Ga6PAs4Sb (R3)

This crystal was modelled from In6PAs4Sb (R3; itself made from InAs by substitution) by replacing In by Ga.

How was it computed?
PBE: plane-wave DFT (VASP), gave the structure
HSE06: hybrid DFT (VASP), at the PBE geometry
PET-OMAD-S: machine-learned potential, relaxed for itself

Computing times, on virtual CPUs of a shared server
Method | k-points | One run
PBE (VASP) | 4×4×4 | 2.4 min on 2 CPUs
mBJ (VASP) | 4×4×4 | 5.5 min on 2 CPUs
HSE06 (VASP) | 2×2×2 | 7.2 min on 4 CPUs
PET-OMAD-S | n/a | under 1 s on 1 CPU
One run is the wall time to compute the 12-atom cell from scratch, at fixed geometry with those k-points, plus any analysis of its bands, orbitals and charges, which differs between methods.

The formation energy's elemental references include orthorhombic P.

Where are the atoms?
The crystal is trigonal (R3). Its primitive cell in POSCAR format:
Ga6PAs4Sb
1.0
2.0374 3.5288 6.7166
-4.0747 0 6.7166
2.0374 -3.5288 6.7166
P As Ga Sb
1 4 6 1
Direct
0.8772 0.8772 0.8772
0.3804 0.0357 0.7094
0.0357 0.7094 0.3804
0.5385 0.5385 0.5385
0.7094 0.3804 0.0357
0.5255 0.1525 0.8196
0.9994 0.9994 0.9994
0.1525 0.8196 0.5255
0.6625 0.6625 0.6625
0.8196 0.5255 0.1525
0.3394 0.3394 0.3394
0.2089 0.2089 0.2089

What does the calculation predict?
Band gap (eV): PBE gives 0.15, HSE06 gives 0.98
Formation energy (eV/atom): PBE gives −0.301, PET-OMAD-S gives −0.277
Volume per atom (Å³): PBE gives 24.14, PET-OMAD-S gives 23.09
Bulk modulus (GPa): PET-OMAD-S gives 62

The PBE gap is so narrow that the bands may be crossed or inverted. The tight-binding model GFN1-xTB has no result, as it failed a test of convergence.

What is known of its stability?
At 0 K, PET-OMAD-S finds no imaginary vibration at the zone centre.